Crystal record: La3Pt2O7 (I4/mmm)

This crystal was built from La3Ni2O7 (I4/mmm) by replacing Ni by Pt.

We optimised the atoms and lattice with plane-wave r2SCAN in our DFT code, keeping the symmetry. For comparison we relaxed it with PBEsol (our DFT code) and the machine-learned potential MACE-MPA-0.

Computing times, on virtual CPUs of a shared AMD EPYC server
Method | k-points | One run
r2SCAN (our DFT code) | 8×8×8 | 97 s on 1 CPU
r2SCAN (VASP) | 8×8×8 | not given
PBEsol (our DFT code) | 8×8×8 | 63 s on 1 CPU
r2SCAN-L (VASP) | 8×8×8 | not given
r2SCAN+rVV10 (our DFT code) | 8×8×8 | 67 s on 1 CPU
HSE06 (our DFT code) | 8×8×8 | 73 s on 12 CPUs
MACE-MPA-0 | n/a | under 1 s on 1 CPU
One run is the wall time to compute the 12-atom cell from scratch, at fixed geometry with those k-points, plus any analysis of its bands, orbitals and charges, which differs between methods.

A machine-learned potential finds that this structure, once disturbed, distorts and gains at least 225 meV per atom. The density of states is a broadened average over interpolated bands, and can be 20% or more from the value at the Fermi level itself.

The crystal is tetragonal (I4/mmm). Its primitive cell in extended XYZ format, in Å:
12
Lattice="0 -4.0312 0 -4.0312 0 0 2.0156 -2.0156 -10.4563" pbc="T T T"
O -2.016 -2.016 0
O -2.016 -2.016 -4.516
O 0 -4.031 -5.94
O -2.016 -4.031 -8.523
O 0 -2.016 -1.934
O 0 -2.016 -8.523
O -2.016 -4.031 -1.934
Pt -2.016 -2.016 -2.145
Pt 0 -4.031 -8.311
La 0 0 0
La -2.016 -2.016 -6.715
La 0 -4.031 -3.741

Property | Method and value
Formation energy (eV/atom) | r2SCAN gives −2.190, PBEsol gives −2.037
Volume per atom (Å³) | r2SCAN gives 14.16, PBEsol gives 13.80, MACE-MPA-0 gives 14.25
Density of states within 0.4 eV of E_F (states/eV per atom) | r2SCAN gives 0.12, PBEsol gives 0.14

It has no band gap in r2SCAN. It has none in HSE06 either.

At 0 K, MACE-MPA-0 finds it unstable, with imaginary vibration at the zone centre (down to 161i cm⁻¹).